Relaxed structures: Ca5Ge3H

In Ca5Ge3H, one Ge atom in 12 (9-fold site) was replaced by Si or Bi. All runs used one cell of 36 atoms, in which the atoms and the lattice relaxed.

Ca5Ge3H (Fmmm), relaxed in r2SCAN (our DFT code):
{"group": "Fmmm", "cell": {"a": 10.916, "b": 10.923, "c": 14.43}, "sites": [["Ca", "8e", 0.25, 0.25, 0], ["Ca", "16m", 0, 0.1668, 0.1491], ["Ca", "16n", 0.1668, 0, 0.351], ["Ge", "8f", 0.25, 0.25, 0.25], ["Ge", "8g", 0.1165, 0, 0], ["Ge", "8h", 0, 0.1163, 0.5], ["H", "8i", 0, 0, 0.25]]}

Ca5Ge3H (Fmmm), relaxed in PBEsol (our DFT code):
{"group": "Fmmm", "cell": {"a": 10.823, "b": 10.83, "c": 14.273}, "sites": [["Ca", "8e", 0.25, 0.25, 0], ["Ca", "16m", 0, 0.167, 0.1494], ["Ca", "16n", 0.167, 0, 0.3506], ["Ge", "8f", 0.25, 0.25, 0.25], ["Ge", "8g", 0.1173, 0, 0], ["Ge", "8h", 0, 0.1172, 0.5], ["H", "8i", 0, 0, 0.2499]]}

Ca5Ge3H (Fmmm), relaxed in HSE06 (our DFT code):
{"group": "Fmmm", "cell": {"a": 10.976, "b": 10.98, "c": 14.468}, "sites": [["Ca", "8e", 0.25, 0.25, 0], ["Ca", "16m", 0, 0.1666, 0.149], ["Ca", "16n", 0.1667, 0, 0.351], ["Ge", "8f", 0.25, 0.25, 0.25], ["Ge", "8g", 0.1163, 0, 0], ["Ge", "8h", 0, 0.1162, 0.5], ["H", "8i", 0, 0, 0.25]]}

Ca5Ge3H (Fmmm), relaxed in HISS (our DFT code):
{"group": "Fmmm", "cell": {"a": 10.962, "b": 10.966, "c": 14.484}, "sites": [["Ca", "8e", 0.25, 0.25, 0], ["Ca", "16m", 0, 0.1665, 0.149], ["Ca", "16n", 0.1666, 0, 0.351], ["Ge", "8f", 0.25, 0.25, 0.25], ["Ge", "8g", 0.1155, 0, 0], ["Ge", "8h", 0, 0.1154, 0.5], ["H", "8i", 0, 0, 0.25]]}

Ca5Ge3H (Fmmm), relaxed in LDA (CP2K):
{"group": "Fmmm", "cell": {"a": 10.731, "b": 10.738, "c": 14.192}, "sites": [["Ca", "8e", 0.25, 0.25, 0], ["Ca", "16m", 0, 0.168, 0.1496], ["Ca", "16n", 0.168, 0, 0.3505], ["Ge", "8f", 0.25, 0.25, 0.25], ["Ge", "8g", 0.1166, 0, 0], ["Ge", "8h", 0, 0.1165, 0.5], ["H", "8i", 0, 0, 0.2499]]}

Si substituting for Ge (9-fold site) in Ca5Ge3H (Fmmm), 1 in 12, relaxed in r2SCAN (our DFT code):
{"group": "Cmm2", "cell": {"a": 10.916, "b": 14.438, "c": 10.903}, "sites": [["Ca", "4d", 0.2494, 0.5, 0.0003], ["Ca", "4d", 0.2499, 0.5, 0.4999], ["Ca", "4e", 0, 0.1489, 0.0829], ["Ca", "4e", 0, 0.149, 0.4168], ["Ca", "4e", 0, 0.351, 0.5833], ["Ca", "4e", 0, 0.3514, 0.9174], ["Ca", "8f", 0.1668, 0.1491, 0.7501], ["Ca", "8f", 0.167, 0.3506, 0.2495], ["Ge", "2a", 0, 0, 0.6334], ["Ge", "2a", 0, 0, 0.8666], ["Ge", "2b", 0, 0.5, 0.3638], ["Ge", "4c", 0.25, 0.25, 0.4998], ["Ge", "4c", 0.25, 0.25, 0], ["Ge", "4d", 0.1164, 0, 0.25], ["Ge", "4d", 0.1165, 0.5, 0.7499], ["H", "4e", 0, 0.2499, 0.2498], ["H", "4e", 0, 0.2501, 0.7502], ["Si", "2b", 0, 0.5, 0.1373]]}

Si substituting for Ge (9-fold site) in Ca5Ge3H (Fmmm), 1 in 12, relaxed in PBEsol (our DFT code):
{"group": "Cmm2", "cell": {"a": 10.821, "b": 14.282, "c": 10.808}, "sites": [["Ca", "4d", 0.2492, 0.5, 0.0004], ["Ca", "4d", 0.2499, 0.5, 0.4998], ["Ca", "4e", 0, 0.1492, 0.0826], ["Ca", "4e", 0, 0.1494, 0.4169], ["Ca", "4e", 0, 0.3507, 0.583], ["Ca", "4e", 0, 0.3512, 0.9179], ["Ca", "8f", 0.167, 0.3504, 0.2494], ["Ca", "8f", 0.167, 0.1495, 0.7501], ["Ge", "2a", 0, 0, 0.6326], ["Ge", "2a", 0, 0, 0.8674], ["Ge", "2b", 0, 0.5, 0.3648], ["Ge", "4c", 0.25, 0.25, 0.4998], ["Ge", "4c", 0.25, 0.25, 0.9999], ["Ge", "4d", 0.1172, 0, 0.25], ["Ge", "4d", 0.1173, 0.5, 0.7499], ["H", "4e", 0, 0.2499, 0.2497], ["H", "4e", 0, 0.2502, 0.7504], ["Si", "2b", 0, 0.5, 0.1362]]}

Si substituting for Ge (9-fold site) in Ca5Ge3H (Fmmm), 1 in 12, relaxed in HSE06 (our DFT code):
{"group": "Cmm2", "cell": {"a": 10.97, "b": 14.473, "c": 10.96}, "sites": [["Ca", "4d", 0.2491, 0.5, 0.0004], ["Ca", "4d", 0.2499, 0.5, 0.4999], ["Ca", "4e", 0, 0.1488, 0.0829], ["Ca", "4e", 0, 0.1491, 0.4166], ["Ca", "4e", 0, 0.3511, 0.5835], ["Ca", "4e", 0, 0.3517, 0.9176], ["Ca", "8f", 0.1666, 0.3508, 0.2493], ["Ca", "8f", 0.1667, 0.1491, 0.7502], ["Ge", "2a", 0, 0, 0.6337], ["Ge", "2a", 0, 0, 0.8664], ["Ge", "2b", 0, 0.5, 0.3636], ["Ge", "4c", 0.25, 0.25, 0.4998], ["Ge", "4c", 0.25, 0.25, 0], ["Ge", "4d", 0.1161, 0, 0.25], ["Ge", "4d", 0.1164, 0.5, 0.7499], ["H", "4e", 0, 0.2499, 0.2496], ["H", "4e", 0, 0.2502, 0.7504], ["Si", "2b", 0, 0.5, 0.1373]]}

Si substituting for Ge (9-fold site) in Ca5Ge3H (Fmmm), 1 in 12, relaxed in HISS (our DFT code):
{"group": "Cmm2", "cell": {"a": 10.958, "b": 14.489, "c": 10.948}, "sites": [["Ca", "4d", 0.2493, 0.5, 0.0003], ["Ca", "4d", 0.2499, 0.5, 0.4999], ["Ca", "4e", 0, 0.1488, 0.083], ["Ca", "4e", 0, 0.1491, 0.4165], ["Ca", "4e", 0, 0.3511, 0.5837], ["Ca", "4e", 0, 0.3516, 0.9174], ["Ca", "8f", 0.1666, 0.1491, 0.7502], ["Ca", "8f", 0.1666, 0.3508, 0.2493], ["Ge", "2a", 0, 0, 0.6344], ["Ge", "2a", 0, 0, 0.8656], ["Ge", "2b", 0, 0.5, 0.363], ["Ge", "4c", 0.25, 0.25, 0.4997], ["Ge", "4c", 0.25, 0.25, 0], ["Ge", "4d", 0.1154, 0, 0.25], ["Ge", "4d", 0.1156, 0.5, 0.75], ["H", "4e", 0, 0.25, 0.2496], ["H", "4e", 0, 0.2502, 0.7504], ["Si", "2b", 0, 0.5, 0.1381]]}

Si substituting for Ge (9-fold site) in Ca5Ge3H (Fmmm), 1 in 12, relaxed in LDA (CP2K):
{"group": "Cmm2", "cell": {"a": 10.731, "b": 14.194, "c": 10.72}, "sites": [["Ca", "4d", 0.2492, 0.5, 0.0004], ["Ca", "4d", 0.2499, 0.5, 0.4998], ["Ca", "4e", 0, 0.1495, 0.0816], ["Ca", "4e", 0, 0.1496, 0.418], ["Ca", "4e", 0, 0.3505, 0.582], ["Ca", "4e", 0, 0.351, 0.9188], ["Ca", "8f", 0.168, 0.3502, 0.2494], ["Ca", "8f", 0.168, 0.1496, 0.7501], ["Ge", "2a", 0, 0, 0.6333], ["Ge", "2a", 0, 0, 0.8667], ["Ge", "2b", 0, 0.5, 0.3645], ["Ge", "4c", 0.25, 0.25, 0.4999], ["Ge", "4c", 0.25, 0.25, 0.9999], ["Ge", "4d", 0.1165, 0, 0.2499], ["Ge", "4d", 0.1166, 0.5, 0.7499], ["H", "4e", 0, 0.2499, 0.2498], ["H", "4e", 0, 0.2502, 0.7503], ["Si", "2b", 0, 0.5, 0.1365]]}

Bi substituting for Ge (9-fold site) in Ca5Ge3H (Fmmm), 1 in 12, relaxed in r2SCAN (our DFT code):
{"group": "Cmm2", "cell": {"a": 10.971, "b": 14.523, "c": 10.971}, "sites": [["Bi", "2b", 0, 0.5, 0.1234], ["Ca", "4d", 0.2417, 0, 0.9961], ["Ca", "4d", 0.2492, 0, 0.5011], ["Ca", "4e", 0, 0.148, 0.4179], ["Ca", "4e", 0, 0.1506, 0.086], ["Ca", "4e", 0, 0.3454, 0.909], ["Ca", "4e", 0, 0.3502, 0.5815], ["Ca", "8f", 0.167, 0.1487, 0.748], ["Ca", "8f", 0.1687, 0.3505, 0.2566], ["Ge", "2a", 0, 0, 0.6326], ["Ge", "2a", 0, 0, 0.8643], ["Ge", "2b", 0, 0.5, 0.3795], ["Ge", "4c", 0.25, 0.25, 0.5015], ["Ge", "4c", 0.25, 0.25, 0.9993], ["Ge", "4d", 0.1159, 0.5, 0.7502], ["Ge", "4d", 0.1167, 0, 0.25], ["H", "4e", 0, 0.2479, 0.7456], ["H", "4e", 0, 0.2514, 0.2526]]}

Bi substituting for Ge (9-fold site) in Ca5Ge3H (Fmmm), 1 in 12, relaxed in PBEsol (our DFT code):
{"group": "Cmm2", "cell": {"a": 10.881, "b": 14.363, "c": 10.875}, "sites": [["Bi", "2b", 0, 0.5, 0.1225], ["Ca", "4d", 0.2414, 0, 0.9962], ["Ca", "4d", 0.249, 0, 0.5012], ["Ca", "4e", 0, 0.1486, 0.4181], ["Ca", "4e", 0, 0.151, 0.086], ["Ca", "4e", 0, 0.345, 0.9088], ["Ca", "4e", 0, 0.3501, 0.5817], ["Ca", "8f", 0.1673, 0.149, 0.7481], ["Ca", "8f", 0.1691, 0.3503, 0.2564], ["Ge", "2a", 0, 0, 0.6316], ["Ge", "2a", 0, 0, 0.8651], ["Ge", "2b", 0, 0.5, 0.38], ["Ge", "4c", 0.25, 0.25, 0.5016], ["Ge", "4c", 0.25, 0.25, 0.9996], ["Ge", "4d", 0.1169, 0.5, 0.7504], ["Ge", "4d", 0.1174, 0, 0.2502], ["H", "4e", 0, 0.2474, 0.745], ["H", "4e", 0, 0.2516, 0.2527]]}

Bi substituting for Ge (9-fold site) in Ca5Ge3H (Fmmm), 1 in 12, relaxed in HSE06 (our DFT code):
{"group": "Cmm2", "cell": {"a": 11.01, "b": 14.579, "c": 11.021}, "sites": [["Bi", "2b", 0, 0.5, 0.1236], ["Ca", "4d", 0.2422, 0, 0.9964], ["Ca", "4d", 0.2493, 0, 0.5008], ["Ca", "4e", 0, 0.1477, 0.4177], ["Ca", "4e", 0, 0.1504, 0.0862], ["Ca", "4e", 0, 0.3452, 0.9093], ["Ca", "4e", 0, 0.3499, 0.5813], ["Ca", "8f", 0.1671, 0.1486, 0.7479], ["Ca", "8f", 0.1681, 0.3506, 0.2567], ["Ge", "2a", 0, 0, 0.6329], ["Ge", "2a", 0, 0, 0.8642], ["Ge", "2b", 0, 0.5, 0.3792], ["Ge", "4c", 0.25, 0.25, 0.5017], ["Ge", "4c", 0.25, 0.25, 0.9992], ["Ge", "4d", 0.1154, 0.5, 0.7502], ["Ge", "4d", 0.1169, 0, 0.2498], ["H", "4e", 0, 0.2479, 0.7457], ["H", "4e", 0, 0.2512, 0.2526]]}

Bi substituting for Ge (9-fold site) in Ca5Ge3H (Fmmm), 1 in 12, relaxed in HISS (our DFT code):
{"group": "Cmm2", "cell": {"a": 10.995, "b": 14.591, "c": 11.011}, "sites": [["Bi", "2b", 0, 0.5, 0.1241], ["Ca", "4d", 0.2423, 0, 0.9964], ["Ca", "4d", 0.2493, 0, 0.5007], ["Ca", "4e", 0, 0.1475, 0.4175], ["Ca", "4e", 0, 0.1503, 0.0864], ["Ca", "4e", 0, 0.3452, 0.9094], ["Ca", "4e", 0, 0.3497, 0.5812], ["Ca", "8f", 0.167, 0.1486, 0.7478], ["Ca", "8f", 0.1679, 0.3507, 0.2569], ["Ge", "2a", 0, 0, 0.6337], ["Ge", "2a", 0, 0, 0.8634], ["Ge", "2b", 0, 0.5, 0.3787], ["Ge", "4c", 0.25, 0.25, 0.5017], ["Ge", "4c", 0.25, 0.25, 0.9991], ["Ge", "4d", 0.1146, 0.5, 0.7501], ["Ge", "4d", 0.1163, 0, 0.2497], ["H", "4e", 0, 0.248, 0.7459], ["H", "4e", 0, 0.2512, 0.2526]]}

Bi substituting for Ge (9-fold site) in Ca5Ge3H (Fmmm), 1 in 12, relaxed in LDA (CP2K):
{"group": "Cmm2", "cell": {"a": 10.783, "b": 14.267, "c": 10.778}, "sites": [["Bi", "2b", 0, 0.5, 0.1225], ["Ca", "4d", 0.2418, 0, 0.9964], ["Ca", "4d", 0.2488, 0, 0.5011], ["Ca", "4e", 0, 0.1489, 0.419], ["Ca", "4e", 0, 0.1512, 0.0847], ["Ca", "4e", 0, 0.3452, 0.9099], ["Ca", "4e", 0, 0.3498, 0.5807], ["Ca", "8f", 0.1684, 0.1491, 0.7484], ["Ca", "8f", 0.1698, 0.3502, 0.2559], ["Ge", "2a", 0, 0, 0.6324], ["Ge", "2a", 0, 0, 0.8647], ["Ge", "2b", 0, 0.5, 0.3797], ["Ge", "4c", 0.25, 0.25, 0.5015], ["Ge", "4c", 0.25, 0.25, 0], ["Ge", "4d", 0.1165, 0.5, 0.7502], ["Ge", "4d", 0.1168, 0, 0.2501], ["H", "4e", 0, 0.2475, 0.7453], ["H", "4e", 0, 0.2517, 0.2526]]}
